Relaxed structures: MgTiN2

In MgTiN2, every Ti atom was replaced by Zr or Hf. Each began in the structure of MgTiN2, and the atoms and the lattice relaxed within its symmetry.

MgZrN2 (Pnma), relaxed in r2SCAN:
{"group": "Pnma", "cell": {"a": 6.426, "b": 4.468, "c": 7.399}, "sites": [["Mg", "4c", 0.0786, 0.25, 0.881], ["N", "4c", 0.0806, 0.75, 0.3846], ["N", "4c", 0.0828, 0.75, 0.8698], ["Zr", "4c", 0.0893, 0.25, 0.3692]]}

MgZrN2 (Pnma), relaxed in PBEsol:
{"group": "Pnma", "cell": {"a": 6.404, "b": 4.444, "c": 7.389}, "sites": [["Mg", "4c", 0.0787, 0.25, 0.8809], ["N", "4c", 0.0798, 0.75, 0.3849], ["N", "4c", 0.0835, 0.75, 0.8695], ["Zr", "4c", 0.0886, 0.25, 0.3693]]}

MgHfN2 (Pnma), relaxed in r2SCAN:
{"group": "Pnma", "cell": {"a": 6.368, "b": 4.418, "c": 7.386}, "sites": [["Hf", "4c", 0.0878, 0.25, 0.3695], ["Mg", "4c", 0.0783, 0.25, 0.8813], ["N", "4c", 0.0794, 0.75, 0.3848], ["N", "4c", 0.0843, 0.75, 0.868]]}

MgZrN2 (Pnma), held on the lattice of MgTiN2, relaxed in r2SCAN:
{"group": "Pnma", "cell": {"a": 6.074, "b": 4.258, "c": 7.076}, "sites": [["Mg", "4c", 0.0749, 0.25, 0.8769], ["N", "4c", 0.0727, 0.75, 0.875], ["N", "4c", 0.0848, 0.75, 0.3812], ["Zr", "4c", 0.0949, 0.25, 0.3697]]}

MgZrN2 (Pnma), held on the lattice of MgTiN2, relaxed in PBEsol:
{"group": "Pnma", "cell": {"a": 6.061, "b": 4.235, "c": 7.074}, "sites": [["Mg", "4c", 0.0749, 0.25, 0.8767], ["N", "4c", 0.0731, 0.75, 0.8748], ["N", "4c", 0.0841, 0.75, 0.3819], ["Zr", "4c", 0.0943, 0.25, 0.3697]]}
